Relaxed structures: InGa7P5As3

The amount of Ge in InGa7P5As3 was varied, by putting it in place of one Ga atom (site 6 of 7) in cells of 32 and 16 atoms. In each cell the atoms and the lattice relaxed.

InGa7P5As3 (Cm), relaxed in r2SCAN+rVV10:
{"group": "Cm", "cell": {"a": 25.837, "b": 3.935, "c": 6.828, "beta": 95.09}, "sites": [["As", "2a", 0.2179, 0, 0.4081], ["As", "2a", 0.3444, 0.5, 0.2818], ["As", "2a", 0.4693, 0.5, 0.6579], ["Ga", "2a", 0.1226, 0, 0.3748], ["Ga", "2a", 0.2498, 0.5, 0.2449], ["Ga", "2a", 0.2532, 0, 0.7557], ["Ga", "2a", 0.3746, 0.5, 0.6312], ["Ga", "2a", 0.3763, 0, 0.1199], ["Ga", "2a", 0.4992, 0.5, 0.0084], ["Ga", "2a", 0.4996, 0, 0.491], ["In", "2a", 0.1249, 0.5, 0.8729], ["P", "2a", 0.0903, 0, 0.0451], ["P", "2a", 0.0912, 0.5, 0.5155], ["P", "2a", 0.2235, 0.5, 0.9056], ["P", "2a", 0.345, 0, 0.7825], ["P", "2a", 0.468, 0, 0.1547]]}

InGa7P5As3 (Cm), relaxed in HSE06:
{"group": "Cm", "cell": {"a": 25.968, "b": 3.959, "c": 6.863, "beta": 95.07}, "sites": [["As", "2a", 0.218, 0, 0.4079], ["As", "2a", 0.3445, 0.5, 0.2815], ["As", "2a", 0.4693, 0.5, 0.6578], ["Ga", "2a", 0.1225, 0, 0.3746], ["Ga", "2a", 0.2498, 0.5, 0.2447], ["Ga", "2a", 0.253, 0, 0.756], ["Ga", "2a", 0.3745, 0.5, 0.6313], ["Ga", "2a", 0.3764, 0, 0.12], ["Ga", "2a", 0.4993, 0.5, 0.0083], ["Ga", "2a", 0.4996, 0, 0.4912], ["In", "2a", 0.1248, 0.5, 0.8732], ["P", "2a", 0.0905, 0, 0.0443], ["P", "2a", 0.0913, 0.5, 0.5163], ["P", "2a", 0.2232, 0.5, 0.9056], ["P", "2a", 0.3449, 0, 0.7826], ["P", "2a", 0.4682, 0, 0.1547]]}

Ge substituting for Ga (site 6 of 7) in InGa7P5As3 (Cm), 7.14% Ge, relaxed in r2SCAN (doubtful: the k-mesh, or the interpolation on it, may be too coarse):
32
Lattice="0.0011 7.9775 -0.0048 0.5982 3.9929 -6.8209 -12.9388 -1.9963 -0.0066" pbc="T T T"
Ga 0.57 3.991 -6.754
Ga 0.575 7.981 -6.768
P -10.019 5.986 -6.535
P -10.026 9.974 -6.519
Ga -2.674 5.988 -5.999
Ga -2.665 9.974 -6.018
P -0.316 5.989 -5.771
P -0.311 9.973 -5.773
Ga -6.007 7.977 -5.15
Ga -6.008 3.993 -5.148
As -3.584 3.988 -4.916
As -3.585 7.985 -4.917
Ga -9.406 1.997 -4.257
Ga -9.397 5.985 -4.28
As -6.94 5.986 -4.065
As -6.933 1.999 -4.033
Ga 0.282 5.985 -3.468
Ga 0.289 9.973 -3.473
P -10.292 3.995 -3.318
P -10.286 7.975 -3.319
Ga -3.038 3.998 -2.527
Ga -3.036 7.972 -2.529
As -0.594 3.986 -2.339
As -0.592 7.984 -2.335
Ga -6.228 5.982 -1.693
Ge -6.274 1.988 -1.593
P -3.883 1.996 -1.491
P -3.873 5.985 -1.499
In -9.64 -0.011 -0.872
In -9.639 3.996 -0.877
P -7.093 4.049 -0.652
P -7.095 -0.066 -0.645

Ge substituting for Ga (site 6 of 7) in InGa7P5As3 (Cm), 7.14% Ge, relaxed in PBEsol (doubtful: the k-mesh, or the interpolation on it, may be too coarse):
32
Lattice="-0.002 7.9634 0.0021 0.5952 3.9797 -6.7986 -12.8991 -1.9876 -0.0077" pbc="T T T"
Ga 0.575 3.98 -6.727
Ga 0.57 7.963 -6.742
P -9.99 5.973 -6.512
P -9.988 9.955 -6.489
Ga -2.663 5.972 -5.981
Ga -2.656 9.952 -5.995
P -0.31 5.973 -5.753
P -0.308 9.95 -5.75
Ga -5.99 3.989 -5.132
Ga -5.991 7.958 -5.129
As -3.571 3.976 -4.902
As -3.572 7.965 -4.899
Ga -9.376 5.973 -4.259
Ga -9.376 1.993 -4.233
As -6.925 5.973 -4.051
As -6.907 1.991 -4.011
Ga 0.271 5.973 -3.453
Ga 0.28 9.953 -3.456
P -10.268 3.988 -3.305
P -10.261 7.96 -3.302
Ga -3.037 3.99 -2.517
Ga -3.034 7.955 -2.513
As -0.597 3.975 -2.329
As -0.593 7.969 -2.317
Ga -6.209 5.975 -1.69
Ge -6.257 1.992 -1.576
P -3.873 1.991 -1.487
P -3.862 5.971 -1.489
In -9.614 -0.004 -0.871
In -9.617 3.991 -0.872
P -7.077 -0.061 -0.651
P -7.079 4.046 -0.649

Ge substituting for Ga (site 6 of 7) in InGa7P5As3 (Cm), 7.14% Ge, relaxed in r2SCAN+rVV10 (doubtful: the k-mesh, or the interpolation on it, may be too coarse):
32
Lattice="0.001 7.9501 -0.0042 0.5923 3.9786 -6.7945 -12.8831 -1.9892 -0.013" pbc="T T T"
Ga 0.566 3.977 -6.726
Ga 0.569 7.954 -6.742
P -9.979 5.964 -6.514
P -9.982 9.938 -6.496
Ga -2.666 5.967 -5.978
Ga -2.658 9.939 -5.996
P -0.316 5.968 -5.75
P -0.313 9.939 -5.751
Ga -5.986 3.981 -5.132
Ga -5.986 7.95 -5.133
As -3.571 3.974 -4.899
As -3.572 7.957 -4.898
Ga -9.359 5.963 -4.265
Ga -9.366 1.99 -4.242
As -6.913 5.966 -4.056
As -6.902 1.994 -4.013
Ga 0.276 5.965 -3.455
Ga 0.284 9.94 -3.46
P -10.251 3.98 -3.311
P -10.244 7.948 -3.312
Ga -3.028 3.983 -2.52
Ga -3.024 7.944 -2.519
As -0.593 3.972 -2.33
As -0.59 7.958 -2.324
Ga -6.204 5.961 -1.696
Ge -6.248 1.981 -1.58
P -3.868 1.989 -1.488
P -3.858 5.963 -1.496
In -9.597 -0.012 -0.875
In -9.596 3.981 -0.881
P -7.06 4.035 -0.655
P -7.063 -0.067 -0.648

Ge substituting for Ga (site 6 of 7) in InGa7P5As3 (Cm), 7.14% Ge, relaxed in HSE06:
32
Lattice="0.0021 7.9665 -0.0001 0.6025 3.9834 -6.8353 -12.9722 -1.9951 -0.0035" pbc="T T T"
Ga 0.564 3.984 -6.774
Ga 0.589 7.965 -6.781
P -10.033 5.972 -6.546
P -10.066 9.955 -6.531
Ga -2.675 5.978 -6.012
Ga -2.669 9.953 -6.021
P -0.314 5.98 -5.779
P -0.31 9.952 -5.779
Ga -6.03 3.97 -5.166
Ga -6.034 7.976 -5.165
As -3.594 3.979 -4.92
As -3.602 7.969 -4.918
Ga -9.422 1.989 -4.276
Ga -9.407 5.972 -4.284
As -6.957 1.99 -4.06
As -6.946 5.972 -4.065
Ga 0.3 5.978 -3.475
Ga 0.301 9.955 -3.476
P -10.304 3.985 -3.312
P -10.302 7.959 -3.311
Ga -3.033 3.985 -2.528
Ga -3.036 7.965 -2.527
As -0.584 3.981 -2.343
As -0.591 7.968 -2.34
Ga -6.25 5.972 -1.681
Ge -6.311 1.993 -1.61
P -3.885 1.994 -1.49
P -3.883 5.973 -1.494
In -9.66 -0.021 -0.865
In -9.661 3.998 -0.867
P -7.129 -0.083 -0.635
P -7.13 4.064 -0.634

Ge substituting for Ga (site 6 of 7) in InGa7P5As3 (Cm), 14.3% Ge, relaxed in r2SCAN (doubtful):
16
Lattice="0 4.0268 0 -0.5711 0 6.8442 12.8505 -2.0134 0.0506" pbc="T T T"
Ga 12.821 2.013 0.105
P 2.316 0 0.3
Ga 9.604 0 0.876
P 11.96 0 1.103
Ga 6.296 2.013 1.704
As 8.711 2.013 1.965
Ga 2.917 0 2.566
As 5.379 0 2.772
Ga 12.54 0 3.416
P 2.058 2.013 3.528
Ga 9.233 2.013 4.364
As 11.679 2.013 4.551
Ge 6.033 0 5.231
P 8.417 0 5.405
In 2.713 2.013 5.979
P 5.263 2.013 6.235

Ge substituting for Ga (site 6 of 7) in InGa7P5As3 (Cm), 14.3% Ge, relaxed in PBEsol:
16
Lattice="0 4.0087 0 -0.5768 0 6.8304 12.8335 -2.0043 0.0383" pbc="T T T"
Ga 12.805 2.004 0.096
P 2.314 0 0.3
Ga 9.598 0 0.863
P 11.948 0 1.087
Ga 6.292 2.004 1.696
As 8.703 2.004 1.95
Ga 2.904 0 2.565
As 5.366 0 2.761
Ga 12.517 0 3.394
P 2.047 2.004 3.521
Ga 9.218 2.004 4.347
As 11.66 2.004 4.533
Ge 6.026 0 5.204
P 8.405 0 5.386
In 2.695 2.004 5.963
P 5.238 2.004 6.217

Ge substituting for Ga (site 6 of 7) in InGa7P5As3 (Cm), 14.3% Ge, relaxed in r2SCAN+rVV10:
16
Lattice="0 4.0185 0 -0.5652 0 6.8134 12.7914 -2.0092 0.0564" pbc="T T T"
Ga 12.763 2.009 0.111
P 2.31 0 0.3
Ga 9.558 0 0.875
P 11.905 0 1.101
Ga 6.268 2.009 1.702
As 8.674 2.009 1.959
Ga 2.905 0 2.56
As 5.358 0 2.765
Ga 12.48 0 3.407
P 2.049 2.009 3.512
Ga 9.188 2.009 4.35
As 11.626 2.009 4.536
Ge 6.004 0 5.212
P 8.379 0 5.382
In 2.706 2.009 5.953
P 5.246 2.009 6.208

Ge substituting for Ga (site 6 of 7) in InGa7P5As3 (Cm), 14.3% Ge, relaxed in HSE06:
16
Lattice="0 4.0207 0 -0.5687 0 6.8523 12.8813 -2.0103 0.0577" pbc="T T T"
Ga 12.855 2.01 0.114
P 2.327 0 0.296
Ga 9.63 0 0.888
P 11.99 0 1.115
Ga 6.293 2.01 1.714
As 8.719 2.01 1.968
Ga 2.925 0 2.568
As 5.391 0 2.786
Ga 12.576 0 3.43
P 2.065 2.01 3.536
Ga 9.259 2.01 4.367
As 11.708 2.01 4.564
Ge 6.068 0 5.242
P 8.441 0 5.421
In 2.724 2.01 5.983
P 5.279 2.01 6.235
